Relaxed structures: MoPt3Cu2

In MoPt3Cu2, a fraction x of the Mo atoms was replaced by W. Every composition used one cell of 12 atoms with 2 of these sites, and the atoms and the lattice relaxed.

MoPt3Cu2 (P4/mmm), relaxed in r2SCAN (VASP):
{"group": "P4/mmm", "cell": {"a": 2.774, "c": 10.958}, "sites": [["Cu", "2g", 0, 0, 0.3417], ["Mo", "1a", 0, 0, 0], ["Pt", "1d", 0.5, 0.5, 0.5], ["Pt", "2h", 0.5, 0.5, 0.1746]]}

MoPt3Cu2 (P4/mmm), relaxed in optPBE-vdW (VASP):
{"group": "P4/mmm", "cell": {"a": 2.805, "c": 11.12}, "sites": [["Cu", "2g", 0, 0, 0.3408], ["Mo", "1a", 0, 0, 0], ["Pt", "1d", 0.5, 0.5, 0.5], ["Pt", "2h", 0.5, 0.5, 0.1725]]}

MoWPt6Cu4 (I4/mmm), relaxed in PBEsol (Quantum ESPRESSO):
{"group": "I4/mmm", "cell": {"a": 3.901, "c": 21.761}, "sites": [["Cu", "4e", 0, 0, 0.1709], ["Cu", "4e", 0, 0, 0.3292], ["Mo", "2b", 0, 0, 0.5], ["Pt", "4d", 0, 0.5, 0.25], ["Pt", "8g", 0, 0.5, 0.0872], ["W", "2a", 0, 0, 0]]}

MoWPt6Cu4 (I4/mmm), relaxed in optPBE-vdW (VASP):
{"group": "I4/mmm", "cell": {"a": 3.975, "c": 22.199}, "sites": [["Cu", "4e", 0, 0, 0.1706], ["Cu", "4e", 0, 0, 0.3295], ["Mo", "2b", 0, 0, 0.5], ["Pt", "4d", 0, 0.5, 0.25], ["Pt", "8g", 0, 0.5, 0.0862], ["W", "2a", 0, 0, 0]]}

WPt3Cu2 (P4/mmm), relaxed in optPBE-vdW (VASP):
{"group": "P4/mmm", "cell": {"a": 2.818, "c": 11.07}, "sites": [["Cu", "2g", 0, 0, 0.3415], ["Pt", "1d", 0.5, 0.5, 0.5], ["Pt", "2h", 0.5, 0.5, 0.1725], ["W", "1a", 0, 0, 0]]}
